Computed properties of KBiHf2S6 (P4/mmm)

This crystal was built from KLaHf2O6 (P4/mmm; itself made from BaTiO3 by substitution) by replacing La by Bi, then replacing O by S.

Method
Structure relaxed by r2SCAN in the program VASP. Also run on that structure: the hybrid HSE06@PBE (GPAW). Relaxed separately: PBE (VASP) and the machine-learned potential MACE-MPA-0.

Computing times, on virtual CPUs of a shared server
Method | k-points | One run
r2SCAN (VASP) | 6×6×3 | not given
r2SCAN (GPAW) | 6×6×3 | 13 min on 8 CPUs
PBE (VASP) | 6×6×3 | not given
LAK (VASP) | 6×6×3 | not given
HSE06@PBE (GPAW) | 4×4×2 | 3.1 min on 6 CPUs
MACE-MPA-0 | n/a | under 1 s on 1 CPU
One run is the wall time to compute the 10-atom cell from scratch, at fixed geometry with those k-points, plus any analysis of its bands, orbitals and charges, which differs between methods.

A machine-learned potential finds that this structure, once disturbed, distorts and gains at least 181 meV per atom. Spin-orbit coupling is left out of the properties listed below, though the crystal holds Bi. The formation energy's elemental references include the S8 molecule.

Properties
Property | Method and value
Band gap (eV) | r2SCAN gives 0.49, HSE06@PBE gives 0.94, PBE gives 0.27
Formation energy (eV/atom) | r2SCAN gives −1.200, PBE gives −1.006, MACE-MPA-0 gives −1.026
Volume per atom (Å³) | r2SCAN gives 24.16, PBE gives 24.51, MACE-MPA-0 gives 24.60
Harmonic-mean electron mass (m_e) | r2SCAN gives 0.333
Harmonic-mean hole mass (m_e) | r2SCAN gives 0.64

In r2SCAN the gap is indirect; the valence edge is mainly S p; the conduction edge is mainly Bi p.

Stability
At 0 K, MACE-MPA-0 finds it unstable, with imaginary vibration at the zone centre (down to 111i cm⁻¹).

Structure
The crystal is tetragonal (P4/mmm). Its primitive cell in fractional coordinates:
a, b, c = 4.984, 4.984, 9.723 Å; α, β, γ = 90°, 90°, 90°
S 0 0 0
S 0.5 0 0.7895
S 0 0.5 0.7895
S 0 0 0.5
S 0.5 0 0.2105
S 0 0.5 0.2105
K 0.5 0.5 0.5
Bi 0.5 0.5 0
Hf 0 0 0.7534
Hf 0 0 0.2466

Hf has 6 S at 2.40 to 2.52 Å.